Relaxed structures: Mg3ZnSTe3

In Mg3ZnSTe3, every Zn atom was replaced by Be or Cd. Each began in the structure of Mg3ZnSTe3, and the atoms and the lattice relaxed within its symmetry.

Mg3ZnSTe3 (R3m), relaxed in r2SCAN+D3(BJ)-ATM (our DFT code):
{"group": "R3m", "cell": {"a": 8.731, "c": 10.565}, "sites": [["Mg", "9b", 0.1799, 0.3597, 0.8395], ["S", "3a", 0, 0, 0.258], ["Te", "9b", 0.0072, 0.5036, 0.245], ["Zn", "3a", 0, 0, 0.4882]]}

Mg3ZnSTe3 (R3m), relaxed in TM (VASP):
{"group": "R3m", "cell": {"a": 8.723, "c": 10.526}, "sites": [["Mg", "9b", 0.1809, 0.3618, 0.8389], ["S", "3a", 0, 0, 0.2595], ["Te", "9b", 0.0062, 0.5031, 0.2439], ["Zn", "3a", 0, 0, 0.4921]]}

Mg3ZnSTe3 (R3m), relaxed in B3LYP (our DFT code):
{"group": "R3m", "cell": {"a": 8.862, "c": 10.776}, "sites": [["Mg", "9b", 0.1795, 0.359, 0.8389], ["S", "3a", 0, 0, 0.2551], ["Te", "9b", 0.0049, 0.5025, 0.2461], ["Zn", "3a", 0, 0, 0.4897]]}

Mg3ZnSTe3 (R3m), relaxed in PBEsol+D3(BJ) (SIESTA):
{"group": "R3m", "cell": {"a": 8.703, "c": 10.487}, "sites": [["Mg", "9b", 0.18, 0.36, 0.8396], ["S", "3a", 0, 0, 0.2594], ["Te", "9b", 0.0067, 0.5033, 0.2445], ["Zn", "3a", 0, 0, 0.4884]]}

Mg3BeSTe3 (R3m), relaxed in r2SCAN (our DFT code):
{"group": "R3m", "cell": {"a": 8.637, "c": 10.342}, "sites": [["Be", "3a", 0, 0, 0.4809], ["Mg", "9b", 0.1782, 0.3564, 0.8418], ["S", "3a", 0, 0, 0.27], ["Te", "9b", 0.0248, 0.5124, 0.2412]]}

Mg3BeSTe3 (R3m), relaxed in PBEsol (our DFT code):
{"group": "R3m", "cell": {"a": 8.599, "c": 10.265}, "sites": [["Be", "3a", 0, 0, 0.4808], ["Mg", "9b", 0.1782, 0.3564, 0.8422], ["S", "3a", 0, 0, 0.2709], ["Te", "9b", 0.0272, 0.5136, 0.2406]]}

Mg3BeSTe3 (R3m), relaxed in TM (VASP):
{"group": "R3m", "cell": {"a": 8.582, "c": 10.257}, "sites": [["Be", "3a", 0, 0, 0.4811], ["Mg", "9b", 0.1785, 0.3571, 0.842], ["S", "3a", 0, 0, 0.2704], ["Te", "9b", 0.0262, 0.5131, 0.2408]]}

Mg3BeSTe3 (R3m), relaxed in B3LYP (our DFT code):
{"group": "R3m", "cell": {"a": 8.703, "c": 10.447}, "sites": [["Be", "3a", 0, 0, 0.4808], ["Mg", "9b", 0.1777, 0.3553, 0.8415], ["S", "3a", 0, 0, 0.2699], ["Te", "9b", 0.0243, 0.5122, 0.2416]]}

Mg3CdSTe3 (R3m), relaxed in PBEsol (our DFT code):
{"group": "R3m", "cell": {"a": 8.866, "c": 10.78}, "sites": [["Cd", "3a", 0, 0, 0.4927], ["Mg", "9b", 0.181, 0.362, 0.838], ["S", "3a", 0, 0, 0.2495], ["Te", "9b", 0.1707, 0.3413, 0.5812]]}

Mg3CdSTe3 (R3m), relaxed in r2SCAN+D3(BJ)-ATM (our DFT code):
{"group": "R3m", "cell": {"a": 8.864, "c": 10.812}, "sites": [["Cd", "3a", 0, 0, 0.4913], ["Mg", "9b", 0.1805, 0.361, 0.8382], ["S", "3a", 0, 0, 0.2472], ["Te", "9b", 0.1709, 0.3418, 0.5823]]}

Mg3CdSTe3 (R3m), relaxed in TM (VASP):
{"group": "R3m", "cell": {"a": 8.849, "c": 10.786}, "sites": [["Cd", "3a", 0, 0, 0.4926], ["Mg", "9b", 0.181, 0.362, 0.838], ["S", "3a", 0, 0, 0.2475], ["Te", "9b", 0.1712, 0.3424, 0.5819]]}

Mg3CdSTe3 (R3m), relaxed in HSE06 (our DFT code):
{"group": "R3m", "cell": {"a": 8.904, "c": 10.868}, "sites": [["Cd", "3a", 0, 0, 0.4914], ["Mg", "9b", 0.1804, 0.3609, 0.8381], ["S", "3a", 0, 0, 0.2472], ["Te", "9b", 0.1708, 0.3415, 0.5824]]}

Mg3CdSTe3 (R3m), relaxed in B3LYP (our DFT code):
{"group": "R3m", "cell": {"a": 8.993, "c": 11.011}, "sites": [["Cd", "3a", 0, 0, 0.4925], ["Mg", "9b", 0.1801, 0.3603, 0.8377], ["S", "3a", 0, 0, 0.2452], ["Te", "9b", 0.1713, 0.3425, 0.583]]}

Mg3CdSTe3 (R3m), relaxed in rev-vdW-DF2 (CP2K):
{"group": "R3m", "cell": {"a": 8.978, "c": 10.984}, "sites": [["Cd", "3a", 0, 0, 0.488], ["Mg", "9b", 0.1782, 0.3564, 0.8386], ["S", "3a", 0, 0, 0.2457], ["Te", "9b", 0.1691, 0.3381, 0.5835]]}

Mg3CdSTe3 (R3m), relaxed in PBEsol+D3(BJ) (SIESTA):
{"group": "R3m", "cell": {"a": 8.827, "c": 10.684}, "sites": [["Cd", "3a", 0, 0, 0.4939], ["Mg", "9b", 0.1811, 0.3623, 0.8379], ["S", "3a", 0, 0, 0.2508], ["Te", "9b", 0.1713, 0.3425, 0.5805]]}

Mg3CdSTe3 (R3m), held on the lattice of Mg3ZnSTe3, relaxed in r2SCAN (our DFT code):
{"group": "R3m", "cell": {"a": 8.772, "c": 10.618}, "sites": [["Cd", "3a", 0, 0, 0.4935], ["Mg", "9b", 0.1812, 0.3624, 0.8383], ["S", "3a", 0, 0, 0.2482], ["Te", "9b", 0.1717, 0.3435, 0.5812]]}

Mg3CdSTe3 (R3m), held on the lattice of Mg3ZnSTe3, relaxed in PBEsol (our DFT code):
{"group": "R3m", "cell": {"a": 8.737, "c": 10.545}, "sites": [["Cd", "3a", 0, 0, 0.4967], ["Mg", "9b", 0.1822, 0.3645, 0.8377], ["S", "3a", 0, 0, 0.2518], ["Te", "9b", 0.1722, 0.3443, 0.5795]]}

Mg3CdSTe3 (R3m), held on the lattice of Mg3ZnSTe3, relaxed in TM (VASP):
{"group": "R3m", "cell": {"a": 8.705, "c": 10.576}, "sites": [["Cd", "3a", 0, 0, 0.4961], ["Mg", "9b", 0.1822, 0.3644, 0.8374], ["S", "3a", 0, 0, 0.2502], ["Te", "9b", 0.1727, 0.3454, 0.5805]]}

Mg3CdSTe3 (R3m), held on the lattice of Mg3ZnSTe3, relaxed in HSE06 (our DFT code):
{"group": "R3m", "cell": {"a": 8.778, "c": 10.633}, "sites": [["Cd", "3a", 0, 0, 0.4934], ["Mg", "9b", 0.1812, 0.3623, 0.8382], ["S", "3a", 0, 0, 0.2483], ["Te", "9b", 0.1717, 0.3434, 0.5813]]}

Mg3CdSTe3 (R3m), held on the lattice of Mg3ZnSTe3, relaxed in B3LYP (our DFT code):
{"group": "R3m", "cell": {"a": 8.863, "c": 10.776}, "sites": [["Cd", "3a", 0, 0, 0.493], ["Mg", "9b", 0.1805, 0.3611, 0.838], ["S", "3a", 0, 0, 0.2459], ["Te", "9b", 0.1719, 0.3437, 0.5823]]}
